MgNd2CoCd (P4/mmm)

This crystal was built from MgLa2CoAg (P4/mmm) by replacing Ag by Cd, then replacing La by Nd.

The geometry is from PBEsol (VASP, 500 eV cutoff) under symmetry constraints. Single-point runs followed with the hybrid HSE06 (VASP). Values from the machine-learned potential PET-OMat-S follow a separate relaxation.

Computing times, on virtual CPUs of a shared Intel Xeon server
Method | k-points | One run
PBEsol (VASP) | 7×7×7 | not given
r2SCAN (VASP) | 7×7×7 | not given
MVS (VASP) | 7×7×7 | not given
HSE06 (VASP) | 6×6×6 | not given
PET-OMat-S | n/a | under 1 s on 1 CPU
PBEsol+DMFT (w2dynamics) | 8×8×8 | 6.5 min on 8 CPUs
One run is the wall time to compute the 5-atom cell from scratch, at fixed geometry with those k-points, plus any analysis of its bands, orbitals and charges, which differs between methods. HSE06 (VASP) takes its exact exchange from every second k-point along each axis. DMFT's k-points and times are for primitive cells, which can have fewer atoms, and one run covers its bands and all the iterations of its loop.

A machine-learned potential finds that this structure, once disturbed, distorts and gains at least 19 meV per atom. PBEsol: Without U the 4f levels lie too near the Fermi level. HSE06: An open 4f shell can settle in one of several states. HSE06 tends to make a metal's bands too wide and its moments too large, so a GGA is often nearer to measurement. The density of states is a broadened average over interpolated bands, and can be 20% or more from the value at the Fermi level itself. The spins were started parallel, and another order may lie lower.

The crystal is tetragonal (P4/mmm). Its primitive cell in POSCAR format:
MgNd2CoCd
1.0
4.9619 0 0
0 4.9619 0
0 0 5.0224
Mg Co Cd Nd
1 1 1 2
Direct
0 0 0
0 0 0.5
0.5 0.5 0
0 0.5 0.5
0.5 0 0.5

Property | PBEsol | HSE06 | PET-OMat-S
Formation energy (eV/atom) | −0.136 | n/a | −0.067
Spin moment per atom (μB) | 1.39 | 1.30 | n/a
Volume per atom (Å³) | 24.73 | n/a | 27.38
Bulk modulus (GPa) | n/a | n/a | 44
Density of states within 0.4 eV of E_F (states/eV per atom) | 2.77 | 0.58 | n/a

It has no band gap in PBEsol, and the states at the Fermi level are mainly Nd f. It has none in HSE06 either. Dynamical mean-field theory (PBEsol+DMFT in w2dynamics; U = 7.3 eV and J = 0.88 eV on Co d; no 4f states) describes the paramagnet at 600 K. Such results depend on U and J. The paramagnet is a Fermi liquid. It has a mass enhancement of 1.1 and no large unscreened d moment.

At 0 K, PET-OMat-S finds it unstable, with imaginary vibration in a supercell of 40 atoms (down to 46i cm⁻¹).